Computed properties of SnPO3 (P21/c)

This crystal was modelled from SnPS3 (P21/c) by replacing S by O.

Structure relaxed by PBE in the program VASP. Also run on that structure: the hybrid HSE06@PBE (GPAW).

Computing times, on virtual CPUs of a shared server
Method | k-points | One run
PBE (VASP) | 5×3×3 | not given
HSE06@PBE (GPAW) | 3×2×2 | 6.8 min on 8 CPUs
One run is the wall time to compute the 20-atom cell from scratch, at fixed geometry with those k-points, plus any analysis of its bands, orbitals and charges, which differs between methods.

An atom moved by 1.5 Å as the cell relaxed, so its bonds may not be those that it was built with. The cell's proportions changed by 30% as it relaxed. The HSE06@PBE k-mesh misses a band edge, which was reached by a step of 0.27 eV along the PBE bands. The formation energy's elemental references include orthorhombic P. In PBE, the valence edge lies off the points of symmetry and was only roughly located, which at times puts the hole mass 10% or more off.

data_SnPO3
_symmetry_space_group_name_H-M 'P21/c'
_symmetry_Int_Tables_number 14
_cell_length_a 5.579
_cell_length_b 8.396
_cell_length_c 10.621
_cell_angle_alpha 90
_cell_angle_beta 121.4
_cell_angle_gamma 90
loop_
_atom_site_label
_atom_site_fract_x
_atom_site_fract_y
_atom_site_fract_z
P1 0.393 0.0456 0.3859
O1 0.7211 0.4038 0.2227
O2 0.618 0.1417 0.3755
O3 0.1547 0.1548 0.3689
Sn1 0.7127 0.1472 0.2024

Sn has 3 O at 2.16 Å; P has 3 O at 1.54 to 1.55 Å.

Band gap (eV): PBE gives 3.78, HSE06@PBE gives 4.76
Formation energy (eV/atom): PBE gives −1.795
Volume per atom (Å³): PBE gives 21.23
Harmonic-mean hole mass (m_e): PBE gives 1.24

In PBE the gap is indirect; the valence edge is mainly O p and Sn s. Local-orbital PBE in the program CP2K disagrees on the harmonic-mean hole mass, giving 1.57 m_e. The machine-learned potential MACE-MPA-0 has no result, as it relaxes the crystal to another structure.